CsNaPH (P3m1)

This crystal was built from KNaPH (P3m1) by replacing K by Cs.

How was it computed?
VASP relaxed the cell in r2SCAN, with PBE PAW potentials (H, Na_pv, P, Cs_sv), a 520 eV cutoff, Gaussian smearing of 0.02 eV. A copy was also relaxed with the hybrid HSE06 (VASP).

Computing times, on virtual CPUs of a shared Intel Xeon server
Method | k-points | One run
r2SCAN (VASP) | 6×6×6 | not given
TPSS (Quantum ESPRESSO) | 6×6×6 | 6.1 min on 1 CPU
rMGGAC (VASP) | 6×6×6 | not given
DD-r2SCANH (VASP) | 4×4×4 | not given
HSE06 (VASP) | 4×4×4 | not given
RPA@r2SCAN (VASP) | n/a | not given
One run is the wall time to compute the 4-atom cell from scratch, at fixed geometry with those k-points, plus any analysis of its bands, orbitals and charges, which differs between methods. One run of DD-r2SCANH (VASP) leaves out the run for its permittivity. Semilocal runs correct the energies, forces and stresses of HSE06 (VASP) for a coarse k-mesh, and a single run's time leaves them out. The RPA's time for a cell covers about twenty starts of its program, on the primitive cell and several k-meshes, which count as one run.

The formation energy's elemental references include orthorhombic P. A mobility here is the drift mobility that phonons alone allow, with no impurities, defects or alloy disorder; a Hall mobility can be 0.6 to 2 times that. It is from the Boltzmann equation at the r2SCAN geometry, with bands fitted to a separate HSE06 run and spin–orbit coupling added. The phonons and couplings are PBEsol's, as the program for them takes no meta-GGA. The phonons are adjusted to match the speeds of sound and zone-centre vibrations of r2SCAN (VASP), and PBEsol's permittivity is lowered by a rule tuned to measured ones. In tests with r2SCAN the mobility was 0.7 to 1.2 times the highest measured one for the purest crystals (Si, Ge, GaAs and InP). Across 33 crystals this ratio was typically 1.3, as it was with PBEsol, and between 0.8 and 5 in four cases out of five. A change of under about 10% can be numerical. The HSE06 k-mesh is coarse, which can put its gap about 0.05 eV off.

Where are the atoms?
data_CsNaPH
_symmetry_space_group_name_H-M 'P3m1'
_symmetry_Int_Tables_number 156
_cell_length_a 5.103
_cell_length_b 5.103
_cell_length_c 4.888
_cell_angle_alpha 90
_cell_angle_beta 90
_cell_angle_gamma 120
loop_
_atom_site_label
_atom_site_fract_x
_atom_site_fract_y
_atom_site_fract_z
H1 0 0 0.2044
Na1 0.6667 0.3333 0.4995
P1 0 0 0.498
Cs1 0.3333 0.6667 0.9918

What does the calculation predict?
Property | r2SCAN | HSE06
Band gap (eV) | 1.49 | 1.89
Formation energy (eV/atom) | −0.442 | −0.369
Volume per atom (Å³) | 27.56 | 27.71
Electron mobility at 300 K (mean over directions), in cm²/(V s) | 61.5 | n/a

In r2SCAN the gap is indirect; the valence edge is mainly P p. LDA in the program GPAW disagrees on the volume per atom, giving 24.75 Å³. The hybrid DD-r2SCANH in the program VASP disagrees on the band gap, giving 2.51 eV.

What is known of its stability?
At 0 K, r2SCAN finds no imaginary vibration at the zone centre. The RPA's numerical error is about 5 meV per atom in a crystal with a clear gap and 15 in one without, or at times three times that, so it doesn't resolve smaller differences. In RPA@r2SCAN (VASP), at the r2SCAN geometry, this crystal's formation energy from the elements is −0.444 eV/atom.